Crystal record: Rb2SnF2Cl4 (C2/m)

This crystal was modelled from Rb2GeF2Cl4 (C2/m) by replacing Ge by Sn.

How was it computed?
HSE06: hybrid DFT, gave the structure
r2SCAN: meta-GGA DFT, relaxed for itself
r2SCAN+SOC: meta-GGA DFT, relaxed for itself

Computing times, on virtual CPUs of a shared AMD EPYC server
Method | k-points | One run
HSE06 | 5×5×5 | 50 s on 4 CPUs
r2SCAN | 5×5×5 | 62 s on 1 CPU
r2SCAN+SOC | 5×5×5 | 83 s on 2 CPUs
r2SCAN0 | 3×3×3 | 62 s on 1 CPU
One run is the wall time to compute the 9-atom cell from scratch, at fixed geometry with those k-points, plus any analysis of its bands, orbitals and charges, which differs between methods. Semilocal runs correct the energies, forces and stresses of r2SCAN0 for a coarse k-mesh, and a single run's time leaves them out.

A machine-learned potential finds that this structure, once disturbed, distorts and gains at least 8 meV per atom.

What does the calculation predict?
Property | Method and value
Band gap (eV) | HSE06 gives 4.95, r2SCAN gives 3.95, r2SCAN+SOC gives 3.95
Formation energy (eV/atom) | HSE06 gives −2.004, r2SCAN gives −2.152, r2SCAN+SOC gives −2.149
Volume per atom (Å³) | HSE06 gives 28.51, r2SCAN gives 26.78, r2SCAN+SOC gives 26.78
Harmonic-mean electron mass (m_e) | r2SCAN gives 0.731, r2SCAN+SOC gives 0.730
Highest TO phonon at Γ (cm⁻¹) | HSE06 gives 535, r2SCAN gives 536

In HSE06 the gap is direct.

What is known of its stability?
At 0 K, HSE06 finds it unstable, with imaginary vibration at the zone centre (down to 39i cm⁻¹).

Where are the atoms?
The crystal is monoclinic (C2/m). Its primitive cell in POSCAR format:
Rb2SnF2Cl4
1.0
6.14 -3.6133 -0.3417
6.14 3.6133 -0.3417
-4.0048 0 6.0059
F Cl Sn Rb
2 4 1 2
Direct
0.1951 0.1951 0.2661
0.8049 0.8049 0.7339
0.7976 0.2734 0.8025
0.2024 0.7266 0.1975
0.7266 0.2024 0.1975
0.2734 0.7976 0.8025
0 0 0
0.2493 0.2493 0.7103
0.7507 0.7507 0.2897

Sn has 4 Cl at 2.43 and 2 F at 1.98 Å.